Relaxed structures: SnSi2Ge3

In SnSi2Ge3, one Sn atom in 5 was replaced by V, Sb or Ta. All runs used one cell of 30 atoms, in which the atoms and the lattice relaxed.

SnSi2Ge3 (Cm), relaxed in PBEsol (GPAW):
{"group": "Cm", "cell": {"a": 7.023, "b": 12.143, "c": 4.044, "beta": 125.14}, "sites": [["Ge", "2a", 0.2176, 0.5, 0.2174], ["Ge", "4b", 0.2655, 0.1776, 0.2656], ["Si", "4b", 0.0002, 0.3311, 0.0003], ["Sn", "2a", 0.0008, 0, 0.0006]]}

V substituting for Sn in SnSi2Ge3 (Cm), 1 in 5, spin-polarized, relaxed in PBEsol (GPAW):
30
Lattice="-5.8966 -6.0602 -2.9086 -5.8966 6.0602 -2.9086 7.8492 0 -5.7905" pbc="T T T"
Si -2.003 -2.063 -8.682
Si 1.97 -2.055 -8.665
Si -2.003 2.063 -8.682
Si 1.97 2.055 -8.665
Ge -6.02 0 -7.428
Ge -1.935 0 -7.449
Ge 2.16 0 -7.397
Ge 1.97 -4.008 -7.232
Ge 1.97 4.008 -7.232
Ge -1.97 -3.921 -7.141
Ge -1.97 3.921 -7.141
Si -3.957 -4.066 -5.774
Si 0.02 -4.028 -5.802
Sn -8.082 0 -5.778
Sn -3.965 0 -5.798
Sn 0.088 0 -5.786
Si 0.02 4.028 -5.802
Si -3.957 4.066 -5.774
Sn 4.257 0 -5.74
V 7.569 0 -5.688
Ge -3.951 -2.171 -4.301
Ge 0.023 -2.175 -4.293
Ge -7.866 -2.142 -4.25
Ge -7.866 2.142 -4.25
Ge -3.951 2.171 -4.301
Ge 0.023 2.175 -4.293
Si -1.964 -2.111 -2.944
Si -1.964 2.111 -2.944
Ge -1.65 0 -1.862
Ge 1.554 0 -1.548

Sb substituting for Sn in SnSi2Ge3 (Cm), 1 in 5, relaxed in PBEsol (GPAW):
30
Lattice="-6.0571 -6.0937 -2.8753 -6.0571 6.0937 -2.8753 8.0744 0 -5.7469" pbc="T T T"
Sb -4.038 0 -11.486
Si -2.014 -2.049 -8.619
Si -2.014 2.049 -8.619
Ge -6.071 0 -7.382
Ge -2.025 0 -7.371
Ge 2.025 0 -7.372
Ge -2.034 -3.922 -7.098
Ge 2.016 -3.877 -7.078
Ge -2.034 3.922 -7.098
Ge 2.016 3.877 -7.078
Si -0.016 -4.041 -5.752
Si -0.016 4.041 -5.752
Si -4.051 -4.018 -5.744
Sn -8.076 0 -5.72
Sn -4.05 0 -5.74
Sn 0.003 0 -5.739
Sn 4.035 0 -5.718
Si -4.051 4.018 -5.744
Ge -8.074 -2.171 -4.22
Ge -4.031 -2.157 -4.217
Ge 0.009 -2.169 -4.234
Ge -8.074 2.171 -4.22
Ge -4.031 2.157 -4.217
Ge 0.009 2.169 -4.234
Si -2.001 -2.071 -2.878
Si -6.053 -2.047 -2.886
Si -6.053 2.047 -2.886
Si -2.001 2.071 -2.878
Ge -2.048 0 -1.65
Ge 2.048 0 -1.649

Ta substituting for Sn in SnSi2Ge3 (Cm), 1 in 5, spin-polarized, relaxed in PBEsol (GPAW):
30
Lattice="-5.8906 -6.0791 -2.9222 -5.8906 6.0791 -2.9222 7.8375 0 -5.8099" pbc="T T T"
Si -1.99 -2.078 -8.699
Si 1.971 -2.035 -8.701
Si 1.971 2.035 -8.701
Si -1.99 2.078 -8.699
Ge -5.999 0 -7.452
Ge -1.922 0 -7.482
Ge 2.204 0 -7.409
Ge 1.982 -3.955 -7.241
Ge -1.974 -3.936 -7.152
Ge -1.974 3.936 -7.152
Ge 1.982 3.955 -7.241
Si -3.969 -4.095 -5.793
Si 0.022 -4.039 -5.815
Sn -8.068 0 -5.804
Sn -3.944 0 -5.819
Sn 0.106 0 -5.821
Si 0.022 4.039 -5.815
Si -3.969 4.095 -5.793
Sn 4.311 0 -5.731
Ta 7.412 0 -5.665
Ge -3.961 -2.189 -4.339
Ge 0.023 -2.175 -4.319
Ge -7.855 -2.145 -4.268
Ge -7.855 2.145 -4.268
Ge -3.961 2.189 -4.339
Ge 0.023 2.175 -4.319
Si -1.975 -2.151 -2.987
Si -1.975 2.151 -2.987
Ge -1.684 0 -2.001
Ge 1.539 0 -1.518
